Relaxed structures from a DFT study of interstitial Au in InP (F-43m)

They can include metastable forms and reference structures, such as a clean host or a free molecule. Learned potentials proposed many of the starting structures, and made any amorphous part.

A periodic cell (AuIn64P64, charge +1), relaxed in r2SCAN+rVV10:
129
Lattice="-11.7714 0 11.7714 0 11.7714 11.7714 -11.7714 11.7714 0" pbc="T T T"
In -2.916 0.032 2.932
In -2.974 5.89 2.945
In -5.887 8.828 2.941
In -8.825 11.739 2.947
P -4.423 4.411 4.411
P -7.358 7.357 4.407
P -10.305 10.292 4.413
P -13.2 13.287 4.371
In -5.874 0.018 5.873
In -2.914 2.958 5.856
In -5.886 5.891 5.877
In -14.702 8.845 5.871
In -8.823 8.832 5.876
In -2.967 8.827 5.907
In -5.886 11.749 5.908
In -11.761 11.802 5.857
In -8.827 14.715 5.913
In -11.775 17.664 5.915
P -7.358 4.415 7.339
P -10.301 7.362 7.337
P -13.236 10.332 7.327
P -16.157 13.257 7.327
P -4.429 7.349 7.371
P -7.364 10.286 7.37
P -10.303 13.247 7.364
P -13.241 16.185 7.364
In -5.838 2.982 8.781
In -8.835 5.886 8.792
In -2.935 5.894 8.828
In -17.656 8.834 8.825
In -5.904 8.812 8.844
In 0 8.83 8.828
In -11.741 8.88 8.778
In -2.97 11.748 8.827
In -14.703 11.789 8.815
In -8.823 11.782 8.825
In -11.772 14.718 8.837
In -5.888 14.717 8.828
P -10.35 4.387 10.212
P -13.297 7.447 10.21
P -19.041 13.191 10.212
P -7.377 7.336 10.316
P -16.178 10.312 10.279
P -10.299 10.318 10.297
P -4.43 10.286 10.306
P -13.244 13.244 10.307
P -7.358 13.25 10.299
P -16.169 16.19 10.3
P -10.298 16.19 10.299
P -13.236 19.13 10.3
In -11.985 5.96 11.707
In -20.537 14.486 11.704
In -2.934 8.834 11.765
In -14.737 8.858 11.772
In -8.83 8.861 11.77
In -17.631 11.752 11.777
In -11.771 11.778 11.775
In -5.887 11.781 11.765
In -14.711 14.717 11.777
In -8.831 14.72 11.771
In -2.975 14.713 11.767
In -17.623 17.661 11.777
In -11.769 17.658 11.772
In -11.777 23.512 11.768
Au -9.39 5.279 12.321
P -13.277 4.42 13.235
P -16.188 7.366 13.231
P -19.121 10.297 13.232
P -13.247 10.302 13.242
P -7.357 10.317 13.241
P -22.069 13.205 13.24
P -16.185 13.24 13.246
P -10.303 13.246 13.243
P -4.424 13.245 13.245
P -13.242 16.186 13.244
P -7.358 16.189 13.239
P -16.167 19.136 13.243
P -10.298 19.129 13.24
P -13.242 22.065 13.248
P -10.333 7.428 13.271
P -19.049 16.167 13.291
In -11.726 2.994 14.669
In -5.839 8.881 14.683
In -14.718 11.769 14.724
In -8.836 11.778 14.713
In -11.774 14.715 14.715
In -5.897 14.716 14.713
In -14.711 17.654 14.713
In -8.831 17.657 14.71
In -11.772 20.592 14.713
In -11.852 8.851 14.789
In -17.639 14.634 14.796
In -20.544 17.74 14.92
P -13.276 7.331 16.216
P -16.191 10.295 16.189
P -10.305 10.301 16.187
P -19.156 13.208 16.22
P -13.246 13.242 16.186
P -7.367 13.243 16.185
P -22.065 16.196 16.217
P -16.187 16.184 16.188
P -10.302 16.185 16.183
P -13.245 19.122 16.186
P -19.043 19.219 16.238
P -16.157 22.105 16.177
In -8.833 8.86 17.677
In -11.786 11.768 17.657
In -14.72 14.705 17.657
In -8.837 14.715 17.652
In -17.634 17.655 17.675
In -11.772 17.654 17.651
P -13.249 10.295 19.132
P -16.192 13.24 19.132
P -10.308 13.239 19.126
P -19.122 16.197 19.13
P -13.25 16.183 19.125
P -22.061 19.139 19.13
P -16.179 19.151 19.117
P -19.111 22.084 19.121
In -8.836 11.754 20.573
In -11.863 14.631 20.575
In -20.598 17.663 20.603
In -14.737 17.655 20.572
P -13.28 13.206 22.098
P -16.189 16.196 22.062
P -19.124 19.134 22.065
P -22.061 22.07 22.064
In -17.662 17.662 23.539
In -20.597 20.596 23.539

A periodic cell (AuIn27P27, charge +1), relaxed in r2SCAN+rVV10:
55
Lattice="-8.8286 0 8.8286 0 8.8286 8.8286 -8.8286 8.8286 0" pbc="T T T"
In -2.942 2.957 0.076
In -5.882 5.882 0.069
In -0.057 2.946 2.989
In -5.882 2.957 3.012
In -8.824 5.899 2.999
In -2.948 5.89 3.014
In -5.913 8.704 3.019
In -11.772 8.849 2.999
P -4.418 4.425 4.486
P -7.399 7.357 4.517
P -10.309 10.301 4.481
In -8.826 2.958 5.939
In -5.885 5.902 5.941
In -14.712 8.847 5.938
In -11.771 11.785 5.939
In -8.791 14.687 5.918
In -11.776 5.936 5.973
In -2.864 8.762 5.991
In -8.845 8.869 5.973
In -5.852 11.774 6.004
P -7.409 4.478 7.398
P -10.318 7.405 7.443
P -4.421 7.358 7.421
P -13.238 10.308 7.407
P -7.344 10.301 7.433
P -10.264 13.222 7.395
In -5.92 2.985 8.744
In -0.048 8.751 8.797
In -11.696 14.75 8.812
In -8.854 5.938 8.905
In -5.875 8.846 8.903
In -11.789 8.872 8.915
In -8.802 11.783 8.896
P -16.272 10.263 10.303
P -13.204 13.316 10.32
P -10.307 4.441 10.356
P -13.232 7.349 10.357
P -7.36 7.384 10.359
P -10.276 10.31 10.36
P -4.411 10.314 10.368
P -7.351 13.252 10.374
P -10.301 16.186 10.368
Au -14.46 11.474 11.534
In -5.865 5.962 11.818
In -8.818 8.849 11.842
In -11.64 11.816 11.853
P -10.265 7.333 13.294
P -7.355 10.316 13.311
P -16.141 13.219 13.27
P -10.282 13.3 13.348
P -13.228 16.214 13.312
P -13.186 10.27 13.372
P -10.298 10.324 16.245
P -16.158 16.159 16.22
P -13.218 13.262 16.262

A periodic cell (AuIn27P27, atomic moments summing to 0.5 μB), relaxed in r2SCAN+rVV10:
55
Lattice="-8.8286 0 8.8286 0 8.8286 8.8286 -8.8286 8.8286 0" pbc="T T T"
In -2.921 0.035 2.941
In -8.816 5.913 2.946
P -4.406 4.435 4.359
P -7.351 7.391 4.412
P -10.299 10.332 4.425
In -5.871 5.899 5.843
In -8.828 2.944 5.888
In -2.963 2.988 5.865
In -11.753 5.925 5.897
In -8.819 8.867 5.891
In -14.631 8.917 5.981
In -8.892 14.642 6.01
P -7.322 4.396 7.304
P -4.378 7.351 7.307
P -10.299 7.396 7.361
P -7.357 10.34 7.364
P -13.221 10.386 7.403
P -10.373 13.234 7.421
In -8.826 5.838 8.73
In -5.797 8.87 8.728
In -11.76 2.981 8.819
In -14.708 5.923 8.829
In -17.646 8.849 8.842
In -11.793 8.876 8.816
In -8.842 11.827 8.828
In -5.883 3.005 8.868
In -2.985 5.915 8.877
P -7.184 7.224 10.071
P -10.465 10.49 10.206
P -10.27 4.432 10.282
P -13.23 7.386 10.295
Au -8.843 8.877 10.325
P -16.176 10.323 10.309
P -4.39 10.312 10.274
P -7.351 13.27 10.293
P -10.294 16.202 10.307
P -13.266 13.286 10.38
In -11.742 5.912 11.733
In -5.868 11.786 11.724
In -8.823 2.961 11.776
In -14.697 8.858 11.772
In -11.796 11.836 11.864
In -14.718 14.749 11.887
In -8.075 8.094 12.702
P -13.242 10.309 13.274
P -7.25 10.395 13.326
P -16.217 13.242 13.293
P -10.274 13.28 13.272
P -13.206 16.247 13.281
P -10.359 7.268 13.361
In -11.748 8.86 14.725
In -14.712 11.791 14.726
P -10.286 10.316 16.197
P -13.235 13.273 16.183
P -16.188 16.21 16.184

A periodic cell (AuIn27P27, charge +1), relaxed in HSE06:
55
Lattice="-8.8286 0 8.8286 0 8.8286 8.8286 -8.8286 8.8286 0" pbc="T T T"
In -2.86 2.86 0.024
In -5.866 5.875 0.034
In -2.857 0.001 2.859
In -5.871 2.94 2.95
In -0.017 2.859 2.861
In -8.798 5.882 2.946
In -5.889 8.803 2.948
In -2.944 5.88 2.95
P -4.412 4.411 4.419
P -7.359 7.353 4.432
P -10.296 10.283 4.409
In -5.872 0.024 5.872
In -8.806 2.938 5.892
In -2.944 2.939 5.873
In -5.885 5.883 5.888
In -0.028 5.877 5.868
In -11.563 5.952 5.945
In -8.828 8.833 5.881
In -2.944 8.807 5.893
In -5.946 11.571 5.945
P -10.309 13.232 7.345
P -7.359 4.419 7.364
P -10.268 7.438 7.447
P -4.427 7.353 7.363
P -13.237 10.303 7.35
P -7.435 10.275 7.44
In -5.889 2.936 8.806
In -8.83 5.873 8.832
In -2.942 5.884 8.801
In -5.877 8.834 8.829
In -11.802 8.887 8.885
In -8.881 11.814 8.882
P -10.296 4.408 10.303
P -13.233 7.351 10.316
P -7.444 7.441 10.268
P -16.16 10.252 10.266
P -4.407 10.284 10.304
P -13.253 13.246 10.264
P -7.341 13.23 10.315
P -10.257 16.142 10.263
P -10.359 10.365 10.361
In -5.945 5.951 11.562
In -8.884 8.888 11.802
In -11.836 11.838 11.835
P -10.31 7.354 13.24
P -7.35 10.305 13.241
P -16.256 13.209 13.194
P -13.207 16.244 13.203
P -13.251 10.263 13.256
P -10.263 13.244 13.255
Au -14.171 14.161 14.179
P -10.261 10.254 16.168
P -16.144 16.139 16.151
P -13.193 13.204 16.264
In -17.611 17.607 17.614

A periodic cell (AuIn27P27, net moment 1 μB), relaxed in HSE06:
55
Lattice="-8.8286 0 8.8286 0 8.8286 8.8286 -8.8286 8.8286 0" pbc="T T T"
In -5.178 5.027 0.674
In -2.962 5.785 2.895
In -8.825 5.949 2.912
P -4.457 4.388 4.403
P -7.347 7.39 4.391
P -10.305 10.31 4.378
In -0.033 5.842 5.819
In -2.949 2.956 5.854
In -11.771 5.949 5.856
In -5.898 5.899 5.861
In -8.831 8.856 5.852
P -7.371 4.418 7.314
P -10.294 7.39 7.335
P -4.417 7.36 7.321
P -13.259 10.316 7.303
P -7.352 10.309 7.331
P -10.306 13.239 7.329
In -5.895 2.959 8.787
In -8.824 5.9 8.786
In -2.944 5.9 8.793
Au -14.73 7.437 8.781
In -5.885 8.833 8.798
In -11.694 8.952 8.774
In -8.809 11.793 8.789
P -10.282 4.389 10.227
P -7.364 7.361 10.265
P -16.207 10.317 10.254
P -4.42 10.305 10.263
P -10.268 10.369 10.29
P -13.256 13.261 10.258
P -10.306 16.207 10.257
P -13.064 7.62 10.445
P -7.425 13.162 10.381
In -8.83 2.955 11.733
In -5.892 5.901 11.739
In -8.872 8.806 11.724
In -2.95 8.839 11.733
In -11.769 11.83 11.743
In -14.736 8.949 11.816
In -5.933 11.689 11.808
P -10.335 7.311 13.177
P -7.435 10.281 13.21
P -13.22 10.367 13.243
P -16.181 13.237 13.204
P -10.308 13.316 13.202
P -13.256 16.208 13.205
In -11.787 8.805 14.641
In -5.916 8.876 14.626
In -14.722 11.792 14.702
In -8.858 11.814 14.653
P -16.361 16.335 15.98
P -10.3 10.28 16.077
P -13.128 13.16 16.085
In -8.885 8.877 17.597
In -11.703 11.688 17.578

A periodic cell (AuIn27P27, charge -1), relaxed in HSE06:
55
Lattice="-8.8286 0 8.8286 0 8.8286 8.8286 -8.8286 8.8286 0" pbc="T T T"
In -5.007 4.9 0.846
In -3.039 5.713 2.82
In -8.836 5.947 2.909
P -7.352 7.401 4.39
P -10.311 10.332 4.37
P -4.478 4.375 4.455
In -11.773 5.949 5.847
In -8.832 8.875 5.849
In -2.959 2.958 5.871
In -5.903 5.91 5.872
P -7.377 4.419 7.307
P -10.291 7.403 7.331
P -4.425 7.381 7.324
P -13.266 10.309 7.301
P -7.355 10.332 7.33
P -10.305 13.245 7.331
In -5.899 2.955 8.783
In -8.811 5.91 8.782
In -2.946 5.91 8.788
Au -14.696 7.287 8.811
In -5.875 8.87 8.806
In -11.706 8.964 8.779
In -8.796 11.825 8.814
P -10.233 4.375 10.205
P -16.21 10.31 10.245
P -7.359 7.383 10.257
P -4.418 10.346 10.264
P -10.261 10.373 10.281
P -13.257 13.262 10.255
P -10.312 16.222 10.255
P -13.061 7.679 10.449
P -7.432 13.214 10.367
In -8.812 2.96 11.722
In -5.896 5.912 11.735
In -8.9 8.79 11.727
In -2.965 8.863 11.719
In -11.771 11.818 11.74
In -14.732 8.963 11.803
In -5.977 11.716 11.822
P -10.383 7.266 13.128
P -7.449 10.253 13.217
P -16.179 13.245 13.206
P -10.315 13.314 13.198
P -13.258 16.222 13.2
P -13.231 10.372 13.25
In -8.882 5.861 14.628
In -11.785 8.79 14.611
In -8.865 11.804 14.645
In -5.934 8.853 14.653
In -14.699 11.823 14.715
P -16.328 16.268 16.014
P -10.293 10.253 16.06
P -13.144 13.214 16.077
In -11.69 11.715 17.531
In -8.861 8.855 17.579

A periodic cell (AuIn27P27, net moment 1 μB), relaxed in HSE06:
55
Lattice="-8.8286 0 8.8286 0 8.8286 8.8286 -8.8286 8.8286 0" pbc="T T T"
In -0.035 0.023 0.041
In -2.887 2.887 0.034
In -5.877 5.873 0.039
In -2.873 0.032 2.882
In -0.032 2.886 2.886
P -4.405 4.403 4.408
P -7.346 7.345 4.404
P -10.288 10.293 4.411
In -11.712 5.875 5.869
In -5.876 5.881 5.877
In -0.03 5.872 5.879
In -8.819 8.822 5.868
In -5.875 11.704 5.872
In -11.767 11.759 5.875
P -7.344 4.402 7.346
P -4.402 7.345 7.349
P -13.23 10.279 7.347
P -10.279 7.352 7.351
P -7.354 10.275 7.358
P -10.299 13.217 7.358
In -8.811 5.88 8.814
In -11.759 8.82 8.817
In -5.868 8.82 8.822
In -14.703 11.758 8.81
In -8.82 11.759 8.822
In -11.758 14.711 8.82
P -10.288 4.422 10.29
P -13.225 7.354 10.3
P -7.348 7.35 10.285
P -16.168 10.29 10.287
P -10.288 10.282 10.291
P -4.409 10.29 10.293
P -13.222 13.217 10.278
P -7.354 13.215 10.305
P -10.287 16.17 10.29
In -5.868 5.874 11.721
In -11.764 5.881 11.768
In -14.711 8.822 11.759
In -8.815 8.819 11.761
In -11.755 11.76 11.756
In -5.874 11.757 11.771
In -8.819 14.71 11.76
P -10.294 7.353 13.23
P -13.218 10.273 13.222
P -7.344 10.277 13.236
P -16.23 13.175 13.178
P -10.274 13.215 13.225
P -13.164 16.22 13.167
In -11.758 8.82 14.712
In -8.81 11.756 14.706
Au -14.691 14.676 14.7
In -14.701 17.641 14.704
P -10.285 10.288 16.172
P -13.178 13.177 16.231
P -16.233 16.212 16.238

A periodic cell (AuIn27P27, charge +1), relaxed in DD-RSH-CAM:
55
Lattice="-8.8286 0 8.8286 0 8.8286 8.8286 -8.8286 8.8286 0" pbc="T T T"
In -2.86 2.86 0.024
In -5.866 5.875 0.034
In -2.857 0.001 2.859
In -5.871 2.94 2.95
In -0.017 2.859 2.861
In -8.798 5.882 2.946
In -5.889 8.803 2.948
In -2.944 5.88 2.95
P -4.412 4.411 4.419
P -7.359 7.353 4.432
P -10.296 10.283 4.409
In -5.872 0.024 5.872
In -8.806 2.938 5.892
In -2.944 2.939 5.873
In -5.885 5.883 5.888
In -0.028 5.877 5.868
In -11.563 5.952 5.945
In -8.828 8.833 5.881
In -2.944 8.807 5.893
In -5.946 11.571 5.945
P -10.309 13.232 7.345
P -7.359 4.419 7.364
P -10.268 7.438 7.447
P -4.427 7.353 7.363
P -13.237 10.303 7.35
P -7.435 10.275 7.44
In -5.889 2.936 8.806
In -8.83 5.873 8.832
In -2.942 5.884 8.801
In -5.877 8.834 8.829
In -11.802 8.887 8.885
In -8.881 11.814 8.882
P -10.296 4.408 10.303
P -13.233 7.351 10.316
P -7.444 7.441 10.268
P -16.16 10.252 10.266
P -4.407 10.284 10.304
P -13.253 13.246 10.264
P -7.341 13.23 10.315
P -10.257 16.142 10.263
P -10.359 10.365 10.361
In -5.945 5.951 11.562
In -8.884 8.888 11.802
In -11.836 11.838 11.835
P -10.31 7.354 13.24
P -7.35 10.305 13.241
P -16.256 13.209 13.194
P -13.207 16.244 13.203
P -13.251 10.263 13.256
P -10.263 13.244 13.255
Au -14.171 14.161 14.179
P -10.261 10.254 16.168
P -16.144 16.139 16.151
P -13.193 13.204 16.264
In -17.611 17.607 17.614

A periodic cell (AuIn27P27, net moment 1 μB), relaxed in DD-RSH-CAM:
55
Lattice="-8.8286 0 8.8286 0 8.8286 8.8286 -8.8286 8.8286 0" pbc="T T T"
In -5.172 5.035 0.68
In -2.957 5.778 2.901
In -8.826 5.951 2.912
P -4.46 4.387 4.404
P -7.346 7.39 4.391
P -10.306 10.311 4.377
In -0.035 5.837 5.817
In -2.95 2.954 5.854
In -5.898 5.899 5.863
In -11.771 5.952 5.855
In -8.832 8.855 5.851
P -7.37 4.417 7.314
P -10.293 7.39 7.337
P -4.417 7.361 7.322
P -13.26 10.313 7.302
P -7.352 10.306 7.331
P -10.307 13.237 7.33
In -5.895 2.957 8.787
In -8.823 5.899 8.786
In -2.944 5.899 8.793
Au -14.728 7.445 8.783
In -5.884 8.834 8.799
In -11.693 8.952 8.776
In -8.806 11.795 8.787
P -10.281 4.387 10.224
P -7.363 7.362 10.265
P -16.207 10.314 10.252
P -4.42 10.31 10.263
P -10.267 10.371 10.29
P -13.256 13.26 10.257
P -10.306 16.208 10.255
P -7.423 13.171 10.378
P -13.056 7.615 10.453
In -8.829 2.954 11.732
In -5.891 5.901 11.738
In -8.874 8.804 11.723
In -2.951 8.839 11.732
In -11.769 11.831 11.743
In -14.734 8.949 11.817
In -5.937 11.69 11.807
P -10.334 7.309 13.177
P -7.439 10.28 13.21
P -13.22 10.369 13.244
P -16.18 13.236 13.203
P -10.309 13.318 13.201
P -13.257 16.209 13.205
In -11.788 8.803 14.639
In -5.921 8.874 14.626
In -14.724 11.794 14.705
In -8.858 11.815 14.652
P -16.362 16.324 15.978
P -10.3 10.279 16.073
P -13.131 13.168 16.086
In -8.884 8.874 17.593
In -11.704 11.689 17.574

A periodic cell (AuIn27P27, charge -1), relaxed in DD-RSH-CAM:
55
Lattice="-8.8286 0 8.8286 0 8.8286 8.8286 -8.8286 8.8286 0" pbc="T T T"
In -5.005 4.905 0.848
In -3.031 5.706 2.828
In -8.839 5.95 2.909
P -7.351 7.401 4.39
P -10.312 10.332 4.369
P -4.482 4.374 4.457
In -11.773 5.952 5.845
In -8.833 8.874 5.848
In -2.96 2.956 5.872
In -5.903 5.911 5.875
P -7.377 4.418 7.308
P -10.291 7.402 7.332
P -4.424 7.383 7.326
P -13.268 10.305 7.301
P -7.355 10.33 7.33
P -10.306 13.244 7.331
In -5.899 2.953 8.783
In -8.809 5.911 8.782
In -2.946 5.91 8.788
Au -14.693 7.292 8.815
In -5.873 8.871 8.809
In -11.705 8.963 8.782
In -8.793 11.827 8.813
P -10.232 4.375 10.201
P -16.21 10.306 10.243
P -7.357 7.385 10.258
P -10.259 10.376 10.28
P -4.419 10.355 10.263
P -13.258 13.262 10.254
P -10.313 16.225 10.254
P -7.429 13.224 10.364
P -13.051 7.671 10.459
In -8.811 2.959 11.72
In -5.895 5.912 11.736
In -8.902 8.788 11.726
In -2.967 8.866 11.716
In -11.772 11.817 11.74
In -14.73 8.961 11.804
In -5.982 11.717 11.823
P -10.383 7.265 13.127
P -7.453 10.251 13.217
P -16.179 13.244 13.205
P -10.316 13.315 13.196
P -13.259 16.225 13.199
P -13.232 10.374 13.253
In -8.884 5.857 14.626
In -11.786 8.787 14.609
In -8.866 11.805 14.644
In -5.939 8.849 14.654
In -14.701 11.825 14.719
P -16.329 16.255 16.013
P -10.293 10.251 16.056
P -13.148 13.224 16.079
In -11.689 11.717 17.525
In -8.86 8.851 17.574

A periodic cell (AuIn27P27, net moment 1 μB), relaxed in DD-RSH-CAM:
55
Lattice="-8.8286 0 8.8286 0 8.8286 8.8286 -8.8286 8.8286 0" pbc="T T T"
In -0.036 0.024 0.044
In -2.884 2.885 0.037
In -5.876 5.873 0.04
In -2.87 0.033 2.881
In -0.034 2.884 2.884
P -4.405 4.404 4.408
P -7.346 7.345 4.404
P -10.288 10.294 4.412
In -11.711 5.875 5.87
In -5.876 5.88 5.877
In -0.031 5.872 5.878
In -8.818 8.822 5.867
In -5.875 11.701 5.872
In -11.768 11.759 5.876
P -7.343 4.402 7.346
P -4.402 7.344 7.349
P -13.231 10.279 7.346
P -10.278 7.353 7.352
P -7.354 10.274 7.359
P -10.299 13.217 7.358
In -8.81 5.88 8.813
In -11.76 8.82 8.817
In -5.867 8.819 8.821
In -14.702 11.758 8.81
In -8.82 11.759 8.822
In -11.758 14.711 8.82
P -10.288 4.426 10.29
P -13.225 7.355 10.3
P -7.348 7.351 10.284
P -16.166 10.291 10.286
P -10.288 10.281 10.291
P -4.411 10.291 10.294
P -13.222 13.217 10.278
P -7.354 13.215 10.305
P -10.287 16.169 10.29
In -5.868 5.874 11.72
In -11.765 5.882 11.769
In -14.712 8.822 11.76
In -8.814 8.819 11.762
In -11.755 11.76 11.756
In -5.874 11.757 11.772
In -8.819 14.71 11.76
P -10.294 7.354 13.23
P -13.217 10.273 13.221
P -7.344 10.277 13.237
P -16.232 13.173 13.175
P -10.273 13.215 13.225
P -13.161 16.221 13.165
In -11.758 8.82 14.713
In -8.809 11.756 14.706
Au -14.691 14.676 14.7
In -14.701 17.64 14.703
P -10.284 10.289 16.171
P -13.175 13.174 16.233
P -16.235 16.213 16.24
